Crystal record: In3GaSb4 (Amm2)

This crystal was derived from In3GaAs4 (Amm2; itself made from InAs by substitution) by replacing As by Sb.

The geometry is from PBEsol (our DFT code, 420 eV cutoff) under symmetry constraints. Values from the machine-learned potential PET-OMat-S follow a separate relaxation.

Computing times, on virtual CPUs of a shared Intel Xeon (Granite Rapids) server
Method | k-points | One run
PBEsol (our DFT code) | 6×4×4 | 2.2 min on 1 CPU
MS2 (VASP) | 6×4×4 | not given
PET-OMat-S | n/a | under 1 s on 1 CPU
One run is the wall time to compute the 8-atom cell from scratch, at fixed geometry with those k-points, plus any analysis of its bands, orbitals and charges, which differs between methods.

Property | Method and value
Formation energy (eV/atom) | PBEsol gives −0.071, PET-OMat-S gives −0.107
Volume per atom (Å³) | PBEsol gives 33.09, PET-OMat-S gives 34.94
Bulk modulus (GPa) | PBEsol gives 44
Highest TO phonon at Γ (cm⁻¹) | PBEsol gives 194, PET-OMat-S gives 178

It has no band gap in PBEsol.

At 0 K, PBEsol finds no imaginary vibration at the zone centre, though local-orbital PBE in the program CP2K finds it unstable, with imaginary vibration at the zone centre (down to 121i cm⁻¹).

The crystal is orthorhombic (Amm2). Its primitive cell in JSON:
{"lattice_angstrom": [[4.5388, 0.0, 0.0], [0.0, 4.5441, 6.4172], [0.0, -4.5441, 6.4172]], "species": ["Ga", "Sb", "Sb", "Sb", "Sb", "In", "In", "In"], "fractional": [[0.5, 0.8752, 0.8752], [0.0, 0.9916, 0.9916], [0.5, 0.9954, 0.5136], [0.5, 0.5136, 0.9954], [0.0, 0.5002, 0.5002], [0.0, 0.8762, 0.3737], [0.0, 0.3737, 0.8762], [0.5, 0.374, 0.374]]}

In has 4 Sb at 2.79 to 2.84 Å; Ga has 4 Sb at 2.68 to 2.72 Å.